KAuP2 (Cm)

This crystal was derived from LiAuP2 (Cm) by replacing Li by K.

How was it computed?
PBEsol: plane-wave DFT (Quantum ESPRESSO), gave the structure
HSE06: hybrid DFT (VASP), at the PBEsol geometry
MACE-MPA-0: machine-learned potential, relaxed for itself

Computing times, on virtual CPUs of a shared Intel Xeon server
Method | k-points | One run
PBEsol (Quantum ESPRESSO) | 9×7×9 | 3.7 min on 4 CPUs
r2SCAN (VASP) | 9×7×9 | not given
TM (VASP) | 9×7×9 | not given
B3PW91 (VASP) | 5×4×5 | not given
HSE06 (VASP) | 5×4×5 | not given
MACE-MPA-0 | n/a | under 1 s on 1 CPU
One run is the wall time to compute the 4-atom cell from scratch, at fixed geometry with those k-points, plus any analysis of its bands, orbitals and charges, which differs between methods.

The cell's proportions changed by 50% as it relaxed. A machine-learned potential finds that this structure, once disturbed, distorts and gains at least 19 meV per atom. The formation energy's elemental references include orthorhombic P.

Where are the atoms?
The crystal is monoclinic (Cm). Its primitive cell in extended XYZ format, in Å:
4
Lattice="0 3.3485 0 -2.4137 0 5.9824 5.3535 -1.6743 -0.5657" pbc="T T T"
K 2.94 1.674 5.308
P 3.134 1.674 1.674
P -1.248 1.674 3.371
Au 0.955 1.674 2.564

What is known of its stability?
At 0 K, PBEsol finds no imaginary vibration at the zone centre, though MACE-MPA-0 finds a vibration that is very soft or unstable.

What does the calculation predict?
Property | Method and value
Band gap (eV) | PBEsol gives 0.15, HSE06 gives 0.79
Formation energy (eV/atom) | PBEsol gives −0.294, MACE-MPA-0 gives −0.335
Volume per atom (Å³) | PBEsol gives 25.67, MACE-MPA-0 gives 27.09
Bulk modulus (GPa) | PBEsol gives 32, MACE-MPA-0 gives 31

The hybrid B3PW91 in the program VASP disagrees on the band gap, giving 1.18 eV.